Ti3Cr2Mn7 (P-3m1)

The starting structure is that of Ti5Mn7 (P-3m1), with the Ti on one of its sites replaced by Cr.

Method
VASP relaxed the atoms and the lattice in PBE, with PBE PAW potentials (Ti_pv, Cr_pv, Mn_pv), a 520 eV cutoff, Gaussian smearing of 0.1 eV and 7×7×4 k-points along the computed cell's own vectors. The spins are collinear and spin–orbit coupling is left out, so no moment has an orbital part. An atom's moment is the part within a sphere round it, so the atoms' moments needn't add up to the cell's. In a test, such moments on V to Ni lay typically 0.2 to 0.4 μB from measured ordered moments. In a test, a search of spin orders like the one below ended with antiparallel spins for three in four known antiferromagnets, and with parallel ones for seven in eight ferromagnets.

Computing times, on virtual CPUs of a shared server
Method | k-points | Work | Runs | Total CPU time
PBE (VASP) | 7×7×4 | 1 cell of 12 atoms, relaxed | 6 | 41 h
A total includes any relaxation, mostly from another method's geometry, and further runs for band edges, spin states, other properties or references, whose cells and meshes can differ.

The PBE formation energy is against the pure elements, each relaxed by the same method, and has no fitted corrections. In a test on known compounds, such values lay typically 0.05 eV per atom from measured enthalpies, and over 0.18 in one case of ten. It doesn't show whether the crystal is stable against other compounds.

Structure
The crystal is trigonal (P-3m1). Its 12-atom cell in POSCAR format:
Ti3Cr2Mn7
1.0
4.7426 0 0
-2.3713 4.1072 0
0 0 7.7805
Ti Cr Mn
3 2 7
Direct
0.3333 0.6667 0.0605
0.6667 0.3333 0.9395
0 0 0.5
0.6667 0.3333 0.5746
0.3333 0.6667 0.4254
0.6519 0.826 0.7526
0.174 0.826 0.7526
0.174 0.3481 0.7526
0.3481 0.174 0.2474
0.826 0.174 0.2474
0.826 0.6519 0.2474
0 0 0

Spin moments in μB, in the same order of atoms:
PBE: 0.14 0.14 0.02 2.01 2.01 −0.43 −0.43 −0.43 −0.43 −0.43 −0.43 −0.61

Results
Net spin moment of the 12-atom cell: PBE gives 1.39 μB
Formation energy: PBE gives −0.018 eV/atom
Volume: PBE gives 12.63 Å³ per atom

In PBE the state given has antiparallel spins that don't cancel, and no gap or one of under 0.1 eV. Its spins started with sizes of 3 μB on Cr and 4 μB on Mn. The crystal was first relaxed from a start with parallel spins, and two other patterns of signs were then tried at that geometry. The first state is the one given. The nearest other had antiparallel spins that cancel, and lay 3 meV per atom of Cr or Mn above it. So small a difference leaves the true order open. The relaxation kept the symmetry of the atoms and their starting spins. Any distortions of under 0.02 Å were then averaged out.